Crystal record: PtGeSe (P213)

This crystal was modelled from PtGeTe (P213) by replacing Te by Se.

How was it computed?
Structure relaxed by HSE06 in the program VASP. Relaxed separately: r2SCAN (VASP) and the machine-learned potential PET-MAD-S 1.6.

Computing times, on virtual CPUs of a shared Intel Xeon server
Method | k-points | One run
HSE06 (VASP) | 2×2×2 | not given
r2SCAN (VASP) | 4×4×4 | not given
GLLB-SC (GPAW) | 4×4×4 | 73 s on 2 CPUs
TASK (GPAW) | 4×4×4 | 82 s on 2 CPUs
r2SCAN0 (VASP) | 3×3×3 | not given
PET-MAD-S 1.6 | n/a | under 1 s on 1 CPU
One run is the wall time to compute the 12-atom cell from scratch, at fixed geometry with those k-points, plus any analysis of its bands, orbitals and charges, which differs between methods. Semilocal runs correct the energies, forces and stresses of HSE06 (VASP) for a coarse k-mesh, and a single run's time leaves them out.

Spin-orbit coupling is left out of the properties listed below, though the crystal holds Pt. The HSE06 k-mesh is coarse, which can put its gap about 0.1 eV off.

Where are the atoms?
data_PtGeSe
_symmetry_space_group_name_H-M 'P213'
_symmetry_Int_Tables_number 198
_cell_length_a 6.03
_cell_length_b 6.03
_cell_length_c 6.03
_cell_angle_alpha 90
_cell_angle_beta 90
_cell_angle_gamma 90
loop_
_atom_site_label
_atom_site_fract_x
_atom_site_fract_y
_atom_site_fract_z
Ge1 0.1171 0.8829 0.3829
Se1 0.3819 0.3819 0.3819
Pt1 0.0063 0.0063 0.0063

What does the calculation predict?
Property | HSE06 | r2SCAN | PET-MAD-S 1.6
Band gap (eV) | 1.14 | 0.80 | n/a
Formation energy (eV/atom) | −0.669 | −0.601 | −0.611
Volume per atom (Å³) | 18.27 | 18.56 | 18.63
Bulk modulus (GPa) | n/a | n/a | 128
Harmonic-mean electron mass (m_e) | n/a | 0.258 | n/a
Harmonic-mean hole mass (m_e) | n/a | 0.28 | n/a

In HSE06 the gap is indirect. r2SCAN0 typically makes a semiconductor's gap 0.7 eV too wide. The hybrid r2SCAN0 in the program VASP disagrees on the band gap, giving 1.87 eV.

What has been measured?
A sample of this composition has been made, with a cell that fits Pca21 (Entner et al., 1973).

What is known of its stability?
At 0 K, PET-MAD-S 1.6 finds no imaginary vibration at the zone centre.